Relaxed structures from a DFT study of P on Ga's site in Ga2O3 (R-3c)

They can include metastable forms, forms that only their symmetry keeps from distorting, and reference structures, such as a clean host or a free molecule. Many lattices were held, and may come from another functional.

A supercell with the defect (31 Ga, 48 O and 1 P atoms, charge +2), relaxed in r2SCAN:
80
Lattice="-4.9964 -8.6539 0 -9.9927 0 0 -4.9964 -2.8846 -8.9768" pbc="T T T"
Ga -14.988 -8.653 -8.671
Ga -10.005 -8.698 -8.663
Ga -12.522 -4.293 -8.664
Ga -7.449 -4.315 -8.663
O -13.958 -10.117 -7.875
O -16.769 -8.812 -7.873
O -11.75 -8.806 -7.86
O -9.252 -7.11 -7.853
O -14.238 -7.027 -7.873
O -6.481 -5.773 -7.861
O -11.525 -5.74 -7.854
O -9.2 -4.454 -7.853
O -11.746 -2.724 -7.859
O -9.213 -10.292 -7.678
O -14.299 -4.178 -7.678
O -6.464 -2.831 -7.678
Ga -12.485 -7.2 -7.034
Ga -7.506 -7.212 -7.034
Ga -9.986 -2.894 -7.034
P -4.995 -2.884 -6.868
Ga -17.474 -10.099 -6.443
Ga -12.493 -10.083 -6.444
Ga -14.998 -5.778 -6.443
Ga -9.992 -5.769 -6.436
O -10.696 -10.335 -5.666
O -5.689 -4.101 -5.666
O -13.59 -2.877 -5.664
O -15.741 -10.23 -5.623
O -13.25 -8.521 -5.623
O -8.253 -8.542 -5.627
O -15.975 -7.214 -5.621
O -10.972 -7.226 -5.622
O -13.261 -5.892 -5.627
O -8.239 -5.891 -5.624
O -10.765 -4.193 -5.623
O -8.462 -2.876 -5.626
Ga -14.988 -8.654 -4.776
Ga -9.968 -8.644 -4.78
Ga -12.494 -4.352 -4.781
Ga -7.513 -4.311 -4.781
Ga -12.493 -7.226 -4.201
Ga -7.479 -7.205 -4.2
Ga -10.004 -2.874 -4.2
Ga -4.995 -2.884 -4.057
O -11.486 -8.675 -3.408
O -6.51 -8.653 -3.359
O -14.23 -7.34 -3.357
O -9.21 -7.346 -3.362
O -11.751 -5.653 -3.361
O -6.729 -5.607 -3.407
O -9.014 -4.303 -3.362
O -4.016 -4.349 -3.355
O -11.761 -3.019 -3.407
O -6.753 -2.998 -3.354
O -9.236 -1.309 -3.358
O -4.217 -1.302 -3.354
Ga -9.992 -5.769 -2.571
Ga -5.024 -5.787 -2.53
Ga -2.468 -1.457 -2.53
Ga -7.496 -1.408 -2.53
Ga -14.988 -8.654 -1.947
Ga -9.949 -8.674 -1.939
Ga -12.529 -4.355 -1.939
Ga -7.498 -4.279 -1.94
O -13.246 -8.768 -1.107
O -8.195 -8.779 -1.061
O -10.693 -7.095 -1.135
O -5.77 -7.091 -1.106
O -13.495 -5.822 -1.058
O -8.495 -5.713 -1.134
O -10.788 -4.503 -1.135
O -5.761 -4.461 -1.125
O -3.25 -2.763 -1.126
O -8.287 -2.711 -1.06
O -10.96 -1.452 -1.106
O -5.977 -1.434 -1.124
Ga -12.405 -7.228 -0.362
Ga -7.523 -7.13 -0.363
Ga -10.05 -2.951 -0.364
Ga -4.996 -2.885 -0.29

A supercell with the defect (63 Ga, 96 O and 1 P atoms, charge +2), relaxed in r2SCAN:
160
Lattice="9.9927 -5.7693 -4.4884 0 11.5386 -4.4884 9.9927 5.7693 4.4884" pbc="T T T"
O 10.683 4.476 -7.675
O 8.528 5.819 -7.675
O 10.768 7.014 -7.674
P 9.993 5.769 -6.863
Ga 9.986 2.872 -6.444
Ga 7.488 7.225 -6.444
Ga 12.506 7.212 -6.444
O 9.304 4.555 -5.67
O 11.389 5.779 -5.67
O 9.286 6.973 -5.67
O 11.724 0.125 -5.612
O 9.016 1.444 -5.613
O 6.766 2.781 -5.625
O 11.711 2.762 -5.616
O 14.195 4.469 -5.625
O 6.53 5.785 -5.616
O 4.239 7.093 -5.612
O 14.227 7.086 -5.613
O 6.735 8.779 -5.613
O 11.738 8.76 -5.616
O 9.018 10.058 -5.625
O 14.016 10.09 -5.612
Ga 9.986 -0.024 -4.781
Ga 12.478 4.301 -4.771
Ga 7.479 4.351 -4.771
Ga 4.979 8.672 -4.782
Ga 10.022 8.655 -4.77
Ga 15.014 8.66 -4.782
Ga 9.984 -2.94 -4.177
Ga 7.508 1.448 -4.201
Ga 12.486 1.427 -4.186
Ga 4.986 5.782 -4.186
Ga 14.978 5.777 -4.201
Ga 2.455 10.132 -4.178
Ga 7.494 10.082 -4.201
Ga 12.508 10.099 -4.186
Ga 17.54 10.116 -4.178
Ga 9.993 5.769 -4.056
O 8.238 -3.049 -3.371
O 13.198 -3.048 -3.383
O 10.744 -1.364 -3.362
O 8.482 -0.009 -3.374
O 13.475 -0.007 -3.359
O 5.769 1.317 -3.381
O 10.752 1.288 -3.362
O 8.277 3.041 -3.404
O 13.235 3.011 -3.364
O 5.984 4.341 -3.364
O 10.974 4.31 -3.366
O 15.961 4.337 -3.381
O 3.251 5.643 -3.359
O 8.24 5.65 -3.366
O 13.214 5.647 -3.404
O 10.767 7.348 -3.366
O 0.755 7.403 -3.383
O 5.733 7.353 -3.363
O 15.753 7.35 -3.374
O 8.489 8.619 -3.404
O 3.44 8.686 -3.362
O 13.495 8.667 -3.363
O 18.508 8.659 -3.371
O 5.744 9.967 -3.374
O 10.761 9.956 -3.363
O 15.796 9.986 -3.362
O 3.234 11.698 -3.371
O 8.249 11.654 -3.381
O 13.255 11.672 -3.359
O 16.027 12.953 -3.383
O 15.748 1.308 -3.343
O 3.253 3.017 -3.343
O 10.979 12.983 -3.343
Ga 7.497 -1.445 -2.547
Ga 12.489 -1.444 -2.538
Ga 5.012 2.888 -2.548
Ga 9.992 2.855 -2.525
Ga 14.979 2.897 -2.549
Ga 2.499 7.214 -2.537
Ga 7.47 7.227 -2.525
Ga 12.518 7.225 -2.525
Ga 17.489 7.215 -2.547
Ga 4.993 11.538 -2.547
Ga 9.988 11.524 -2.548
Ga 14.992 11.537 -2.538
Ga 5.019 -0.013 -1.969
Ga 17.488 4.353 -1.969
Ga 7.472 12.968 -1.969
Ga 9.994 -0.021 -1.947
Ga 15.002 0.001 -1.93
Ga 2.493 4.316 -1.93
Ga 7.497 4.332 -1.931
Ga 12.486 4.326 -1.931
Ga 9.997 8.649 -1.931
Ga 4.978 8.664 -1.948
Ga 15.007 8.665 -1.948
Ga 12.485 12.991 -1.93
O 4 -1.425 -1.122
O 1.734 -0.112 -1.093
O 6.749 -0.141 -1.133
O 11.734 -0.145 -1.116
O 16.776 -0.117 -1.063
O 4.289 1.571 -1.139
O 9.239 1.562 -1.128
O 14.24 1.574 -1.102
O 19.215 1.557 -1.093
O 1.503 2.838 -1.063
O 6.524 2.889 -1.124
O 11.508 2.877 -1.112
O 16.481 2.929 -1.139
O 4.236 4.189 -1.102
O 9.242 4.198 -1.123
O 14.222 4.205 -1.124
O 19.22 4.176 -1.122
O 6.731 5.903 -1.112
O 11.729 5.904 -1.123
O 16.733 5.915 -1.133
O 4.001 7.219 -1.116
O 9.008 7.205 -1.122
O 14.014 7.22 -1.128
O 6.726 8.526 -1.128
O 11.74 8.527 -1.112
O 9.233 10.213 -1.124
O 14.244 10.234 -1.116
O 6.496 11.533 -1.133
O 11.503 11.545 -1.102
O 9.209 12.808 -1.139
O 6.759 14.557 -1.122
O 11.699 14.587 -1.063
O 9.029 15.862 -1.093
Ga 2.587 1.431 -0.364
Ga 17.453 1.525 -0.363
Ga 9.939 14.352 -0.363
Ga 7.499 1.435 -0.305
Ga 12.49 1.432 -0.286
Ga 4.988 5.776 -0.286
Ga 9.993 5.769 -0.281
Ga 14.994 5.776 -0.306
Ga 7.486 10.097 -0.306
Ga 12.501 10.101 -0.286
Ga 5.004 2.898 0.3
Ga 10 2.884 0.301
Ga 14.975 2.884 0.3
Ga 7.491 7.206 0.301
Ga 12.488 7.218 0.301
Ga 10.001 11.526 0.301
O 5.972 1.445 1.115
O 8.261 2.746 1.124
O 13.246 2.755 1.147
O 15.749 4.449 1.115
O 5.757 4.46 1.147
O 10.756 4.458 1.141
O 8.477 5.764 1.141
O 13.477 5.781 1.123
O 10.747 7.085 1.141
O 8.242 8.781 1.124
O 10.977 10.093 1.147
O 8.259 11.414 1.115
Ga 7.502 4.31 1.952
Ga 12.503 4.341 1.951
Ga 9.975 8.656 1.952
Ga 9.993 5.769 2.548

A supercell with the defect (31 Ga, 48 O and 1 P atoms, charge +2), relaxed in HSE06:
80
Lattice="-4.9859 -8.6358 0 -9.9717 0 0 -4.9859 -2.8786 -8.9693" pbc="T T T"
Ga -14.957 -8.635 -8.654
Ga -9.982 -8.686 -8.643
Ga -12.502 -4.283 -8.644
Ga -7.429 -4.301 -8.643
O -13.931 -10.095 -7.865
O -16.731 -8.791 -7.863
O -11.725 -8.786 -7.851
O -14.207 -7.016 -7.863
O -6.469 -5.761 -7.852
O -11.72 -2.72 -7.851
O -9.231 -7.098 -7.843
O -11.505 -5.727 -7.844
O -9.178 -4.442 -7.843
O -9.197 -10.273 -7.657
O -14.269 -4.165 -7.657
O -6.447 -2.827 -7.657
Ga -12.458 -7.186 -7.028
Ga -7.49 -7.196 -7.029
Ga -9.966 -2.889 -7.028
P -4.985 -2.878 -6.835
Ga -17.44 -10.078 -6.434
Ga -12.466 -10.065 -6.435
Ga -14.965 -5.764 -6.434
Ga -9.971 -5.757 -6.423
O -10.67 -10.32 -5.662
O -5.673 -4.086 -5.662
O -13.569 -2.871 -5.66
O -15.712 -10.207 -5.615
O -13.221 -8.508 -5.614
O -8.236 -8.526 -5.616
O -15.938 -7.196 -5.613
O -10.945 -7.213 -5.615
O -13.235 -5.88 -5.616
O -8.222 -5.875 -5.616
O -10.745 -4.187 -5.615
O -8.443 -2.87 -5.616
Ga -14.957 -8.636 -4.773
Ga -9.943 -8.623 -4.773
Ga -12.467 -4.348 -4.774
Ga -7.502 -4.301 -4.774
Ga -12.467 -7.213 -4.19
Ga -7.461 -7.19 -4.19
Ga -9.984 -2.867 -4.19
Ga -4.985 -2.878 -4.034
O -11.463 -8.658 -3.404
O -6.498 -8.635 -3.351
O -9.187 -7.329 -3.354
O -11.726 -5.646 -3.354
O -6.713 -5.596 -3.403
O -8.999 -4.292 -3.355
O -11.736 -3.012 -3.403
O -9.215 -1.308 -3.35
O -14.199 -7.324 -3.35
O -4.01 -4.341 -3.347
O -6.738 -2.99 -3.346
O -4.207 -1.302 -3.346
Ga -9.971 -5.757 -2.57
Ga -5.016 -5.776 -2.526
Ga -2.46 -1.456 -2.526
Ga -7.479 -1.403 -2.527
Ga -9.925 -8.657 -1.927
Ga -14.957 -8.636 -1.936
Ga -12.505 -4.348 -1.927
Ga -7.483 -4.268 -1.927
O -8.176 -8.758 -1.053
O -13.218 -8.749 -1.102
O -10.67 -7.084 -1.131
O -5.759 -7.078 -1.101
O -13.465 -5.813 -1.05
O -8.475 -5.7 -1.13
O -10.768 -4.492 -1.131
O -5.75 -4.449 -1.122
O -3.245 -2.76 -1.123
O -8.272 -2.706 -1.052
O -10.935 -1.45 -1.1
O -5.961 -1.431 -1.122
Ga -12.375 -7.214 -0.365
Ga -7.508 -7.112 -0.365
Ga -10.031 -2.948 -0.366
Ga -4.985 -2.879 -0.289

A supercell with the defect (31 Ga, 48 O and 1 P atoms, charge +2), relaxed in PBEsol:
80
Lattice="-5.0039 -8.667 0 -10.0078 0 0 -5.0039 -2.889 -8.9679" pbc="T T T"
Ga -15.01 -8.666 -8.65
Ga -10.019 -8.714 -8.641
Ga -12.544 -4.299 -8.642
Ga -7.458 -4.32 -8.641
O -13.978 -10.132 -7.863
O -16.793 -8.825 -7.86
O -14.26 -7.037 -7.861
O -11.769 -8.82 -7.848
O -9.267 -7.119 -7.841
O -6.489 -5.782 -7.85
O -11.541 -5.748 -7.843
O -9.214 -4.462 -7.841
O -11.765 -2.727 -7.847
O -9.219 -10.305 -7.67
O -14.322 -4.192 -7.67
O -6.48 -2.829 -7.67
Ga -12.503 -7.211 -7.031
Ga -7.518 -7.222 -7.032
Ga -10.001 -2.9 -7.032
P -5.003 -2.889 -6.846
Ga -17.499 -10.114 -6.427
Ga -12.513 -10.099 -6.428
Ga -15.02 -5.789 -6.427
Ga -10.007 -5.778 -6.417
O -10.712 -10.355 -5.654
O -5.694 -4.106 -5.656
O -13.613 -2.88 -5.652
O -15.763 -10.248 -5.614
O -8.264 -8.554 -5.617
O -13.268 -8.534 -5.613
O -16.001 -7.224 -5.611
O -10.99 -7.238 -5.612
O -13.28 -5.905 -5.617
O -8.249 -5.902 -5.613
O -10.781 -4.199 -5.613
O -8.477 -2.88 -5.616
Ga -15.011 -8.668 -4.775
Ga -9.98 -8.656 -4.777
Ga -12.513 -4.362 -4.777
Ga -7.527 -4.316 -4.778
Ga -12.511 -7.239 -4.184
Ga -7.489 -7.215 -4.184
Ga -10.02 -2.878 -4.184
Ga -5.003 -2.888 -4.028
O -11.5 -8.689 -3.402
O -6.517 -8.666 -3.352
O -9.223 -7.359 -3.353
O -11.771 -5.661 -3.352
O -6.74 -5.612 -3.399
O -9.026 -4.309 -3.354
O -11.78 -3.026 -3.399
O -9.251 -1.309 -3.35
O -14.252 -7.353 -3.349
O -4.02 -4.357 -3.347
O -6.765 -3.004 -3.345
O -4.224 -1.301 -3.346
Ga -10.007 -5.778 -2.572
Ga -5.032 -5.797 -2.53
Ga -2.471 -1.459 -2.53
Ga -7.508 -1.41 -2.531
Ga -15.011 -8.667 -1.932
Ga -9.965 -8.687 -1.922
Ga -12.548 -4.361 -1.922
Ga -7.509 -4.287 -1.923
O -13.264 -8.784 -1.103
O -8.206 -8.795 -1.056
O -10.71 -7.105 -1.13
O -5.778 -7.101 -1.102
O -13.517 -5.831 -1.052
O -8.509 -5.724 -1.128
O -10.802 -4.511 -1.13
O -5.767 -4.471 -1.12
O -3.254 -2.765 -1.12
O -8.298 -2.714 -1.055
O -10.978 -1.455 -1.1
O -5.988 -1.437 -1.118
Ga -12.425 -7.239 -0.365
Ga -7.534 -7.144 -0.365
Ga -10.063 -2.955 -0.366
Ga -5.003 -2.89 -0.292
